Relaxed structures: YHf2Zr3N6

One point defect at a time was put into YHf2Zr3N6: Zr vacancy (site 2 of 2); Zr-on-Hf antisite; N interstitial. The perfect cell has 36 atoms. Its lattice was held, and the atoms relaxed.

YHf2Zr3N6 (P-1), relaxed in r2SCAN:
{"group": "P-1", "cell": {"a": 3.254, "b": 6.535, "c": 7.286, "alpha": 77.07, "beta": 77.1, "gamma": 90.0}, "sites": [["Hf", "2i", 0.3329, 0.6648, 0.3343], ["N", "2i", 0.1689, 0.5771, 0.6622], ["N", "2i", 0.1713, 0.0938, 0.6576], ["N", "2i", 0.4956, 0.7371, 0.0081], ["Y", "1a", 0, 0, 0], ["Zr", "1c", 0, 0.5, 0], ["Zr", "2i", 0.3336, 0.1687, 0.3324]]}

YHf2Zr3N6 (P-1), relaxed in PBEsol:
{"group": "P-1", "cell": {"a": 3.234, "b": 6.484, "c": 7.236, "alpha": 102.91, "beta": 102.91, "gamma": 90.0}, "sites": [["Hf", "2i", 0.3326, 0.6648, 0.6654], ["N", "2i", 0.1683, 0.5785, 0.3365], ["N", "2i", 0.1709, 0.0919, 0.342], ["N", "2i", 0.497, 0.7374, 0.9933], ["Y", "1a", 0, 0, 0], ["Zr", "1c", 0, 0.5, 0], ["Zr", "2i", 0.3338, 0.1684, 0.6674]]}

A neutral Zr vacancy (site 2 of 2) in YHf2Zr3N6 (P-1), 36-atom cell, relaxed in r2SCAN:
35
Lattice="-1.5024 3.2543 6.3596 -7.1025 4.8814 -0.0022 -7.1025 -4.8814 -0.0022" pbc="T T T"
Y -7.155 -1.609 0.018
Y -7.139 1.61 0.028
N -4.832 -1.619 0.59
N -11.992 0.002 0.57
N -4.828 1.62 0.578
Zr -2.631 1.699 1.048
Zr -9.732 3.183 1.06
N -7.441 -3.246 1.677
N -7.443 3.247 1.686
N -7.303 0.002 1.757
Hf -5.177 0.005 2.144
Hf -12.269 1.594 2.089
Hf -5.172 3.289 2.065
N -10.131 -1.689 2.7
N -3.007 -0.002 2.695
N -10.136 1.699 2.739
Zr -7.914 1.607 3.144
Zr -7.869 -1.607 3.162
Zr -7.876 4.881 3.166
N -5.571 1.631 3.683
N -12.673 3.251 3.678
N -5.584 4.878 3.67
Hf -10.46 -0.012 4.115
Hf -3.371 1.63 4.234
Hf -10.525 3.265 4.32
N -8.253 0.012 4.681
N -8.256 3.245 4.685
N -8.257 6.506 4.681
Zr -13.051 1.664 5.347
Zr -5.967 3.255 5.303
Zr -5.97 -0.043 5.358
N -10.891 1.542 5.674
N -3.816 3.256 5.744
N -10.902 4.951 5.716
Y -1.567 3.255 6.348

A neutral Zr vacancy (site 2 of 2) in YHf2Zr3N6 (P-1), 36-atom cell, relaxed in PBEsol:
35
Lattice="-1.4899 3.2335 6.3109 -7.0531 4.8503 -0.0044 -7.0531 -4.8503 -0.0044" pbc="T T T"
Y -7.104 -1.599 0.015
Y -7.089 1.599 0.026
N -4.794 -1.611 0.576
N -11.897 0.001 0.553
N -4.79 1.613 0.564
Zr -2.606 1.679 1.043
Zr -9.659 3.171 1.051
N -7.396 -3.227 1.657
N -7.263 0.001 1.735
N -7.398 3.227 1.666
Hf -5.142 0.004 2.127
Hf -12.19 1.585 2.076
Hf -5.142 3.265 2.056
N -10.053 -1.673 2.664
N -2.979 -0.002 2.667
N -10.06 1.685 2.704
Zr -7.815 -1.596 3.134
Zr -7.85 1.596 3.123
Zr -7.818 4.85 3.143
N -5.548 4.849 3.646
N -5.54 1.62 3.657
N -12.593 3.229 3.655
Hf -10.385 -0.014 4.087
Hf -3.344 1.619 4.2
Hf -10.442 3.247 4.279
N -8.189 0.011 4.647
N -8.191 6.465 4.648
N -8.195 3.224 4.651
Zr -5.932 -0.035 5.307
Zr -12.965 1.647 5.292
Zr -5.932 3.234 5.254
N -10.819 1.534 5.639
N -3.788 3.235 5.711
N -10.828 4.918 5.683
Y -1.548 3.234 6.298

A neutral Zr-on-Hf antisite in YHf2Zr3N6 (P-1), 36-atom cell, relaxed in r2SCAN:
36
Lattice="-1.5024 3.2543 6.3596 -7.1025 4.8814 -0.0022 -7.1025 -4.8814 -0.0022" pbc="T T T"
Y -7.105 1.628 -0.001
N -4.815 -1.627 0.592
N -11.916 -0.001 0.591
N -4.814 1.627 0.592
Zr -9.718 0.009 1.087
Zr -2.616 1.618 1.056
Zr -9.719 3.256 1.069
N -7.44 -3.251 1.672
N -7.436 -0.004 1.67
N -7.438 3.252 1.67
Hf -5.227 -0.001 2.128
Hf -12.331 1.623 2.135
Hf -5.225 3.261 2.135
N -10.13 -1.662 2.655
N -3.037 0.003 2.691
N -10.135 1.657 2.666
Zr -7.865 -1.623 3.177
Zr -7.863 1.625 3.179
Zr -7.861 4.879 3.171
N -5.574 1.625 3.666
N -12.678 3.256 3.669
N -5.608 4.882 3.662
Zr -10.477 0 4.221
Hf -3.375 1.636 4.231
Hf -10.473 3.245 4.223
N -8.215 0 4.696
N -8.263 3.258 4.689
N -8.262 6.508 4.683
Zr -5.985 0.002 5.292
Zr -13.084 1.621 5.282
Zr -5.985 3.257 5.278
N -10.904 1.663 5.794
N -3.799 3.223 5.786
N -10.895 4.878 5.757
Y -8.606 -1.626 6.353
Y -8.609 1.624 6.354

A neutral Zr-on-Hf antisite in YHf2Zr3N6 (P-1), 36-atom cell, relaxed in PBEsol:
36
Lattice="-1.4899 3.2335 6.3109 -7.0531 4.8503 -0.0044 -7.0531 -4.8503 -0.0044" pbc="T T T"
Y -7.054 1.617 -0.003
N -4.78 -1.617 0.576
N -11.832 -0.001 0.572
N -4.779 1.617 0.575
Zr -9.65 0.005 1.069
Zr -2.598 1.611 1.05
Zr -9.651 3.235 1.056
N -7.397 -3.232 1.654
N -7.396 -0.002 1.653
N -7.396 3.232 1.653
Hf -5.19 -0.001 2.111
Hf -12.244 1.614 2.113
Hf -5.189 3.238 2.115
N -10.049 -1.643 2.63
N -10.052 1.64 2.637
N -3.003 0.002 2.66
Zr -7.803 4.849 3.147
Zr -7.805 -1.614 3.151
Zr -7.803 1.616 3.153
N -5.543 1.616 3.646
N -12.597 3.234 3.645
N -5.571 4.851 3.642
Zr -10.405 0 4.187
Hf -3.351 1.623 4.196
Hf -10.402 3.227 4.189
N -8.196 6.467 4.648
N -8.16 0 4.657
N -8.197 3.236 4.652
Zr -5.943 0.001 5.249
Zr -12.994 1.613 5.239
Zr -5.943 3.235 5.24
N -3.77 3.21 5.749
N -10.817 4.849 5.724
N -10.825 1.644 5.751
Y -8.544 -1.616 6.303
Y -8.545 1.615 6.304

A neutral N interstitial in YHf2Zr3N6 (P-1), 36-atom cell, relaxed in r2SCAN:
37
Lattice="-1.5024 3.2543 6.3596 -7.1025 4.8814 -0.0022 -7.1025 -4.8814 -0.0022" pbc="T T T"
Y -14.169 0.002 0.005
N -11.936 -0.691 0.513
N -4.866 -1.549 0.589
N -11.951 0.698 0.576
N -4.857 1.55 0.569
Zr -9.877 0.003 1.029
Zr -2.671 1.624 1.053
Zr -9.77 3.26 1.069
N -7.547 -3.241 1.643
N -7.589 0.007 1.638
N -7.539 3.233 1.635
Hf -5.291 0.004 2.103
Hf -5.358 3.15 2.23
Hf -12.462 1.762 2.253
N -10.175 -1.659 2.67
N -3.093 0.001 2.672
N -10.188 1.656 2.687
Zr -7.9 -1.617 3.185
Zr -7.928 1.628 3.168
Zr -7.897 4.876 3.15
N -5.595 4.814 3.565
N -5.609 1.614 3.657
N -12.748 3.337 3.741
Hf -10.51 -0.011 4.177
Hf -3.402 1.628 4.22
Hf -10.556 3.259 4.244
N -8.346 0.012 4.683
N -8.352 3.25 4.669
N -8.35 6.5 4.676
Zr -6.052 0.116 5.148
Zr -13.138 1.462 5.137
Zr -6.052 3.262 5.26
N -10.935 1.591 5.738
N -3.806 3.251 5.768
N -10.941 4.919 5.752
Y -8.662 4.866 6.339
Y -8.671 1.638 6.353

A neutral N interstitial in YHf2Zr3N6 (P-1), 36-atom cell, relaxed in PBEsol:
37
Lattice="-1.4899 3.2335 6.3109 -7.0531 4.8503 -0.0044 -7.0531 -4.8503 -0.0044" pbc="T T T"
Y -14.073 0.001 -0.001
N -11.855 -0.683 0.499
N -4.825 1.547 0.546
N -4.836 -1.548 0.573
N -11.87 0.689 0.571
Zr -9.8 0.003 1.018
Zr -2.649 1.612 1.043
Zr -9.701 3.241 1.053
N -7.49 -3.218 1.633
N -7.533 0.007 1.626
N -7.485 3.212 1.624
Hf -5.25 0.006 2.089
Hf -12.368 1.757 2.231
Hf -5.31 3.127 2.21
N -10.101 -1.646 2.637
N -3.063 0.001 2.644
N -10.111 1.645 2.655
Zr -7.882 1.617 3.137
Zr -7.854 4.843 3.117
Zr -7.86 -1.605 3.155
N -5.577 4.782 3.547
N -5.589 1.606 3.637
N -12.674 3.313 3.714
Hf -10.441 -0.014 4.146
Hf -3.381 1.617 4.188
Hf -10.478 3.242 4.208
N -8.273 0.016 4.645
N -8.273 3.23 4.632
N -8.271 6.455 4.635
Zr -6.003 0.111 5.112
Zr -13.039 1.459 5.094
Zr -6.004 3.235 5.226
N -10.86 1.583 5.698
N -3.777 3.23 5.732
N -10.866 4.884 5.715
Y -8.611 1.628 6.302
Y -8.602 4.836 6.289
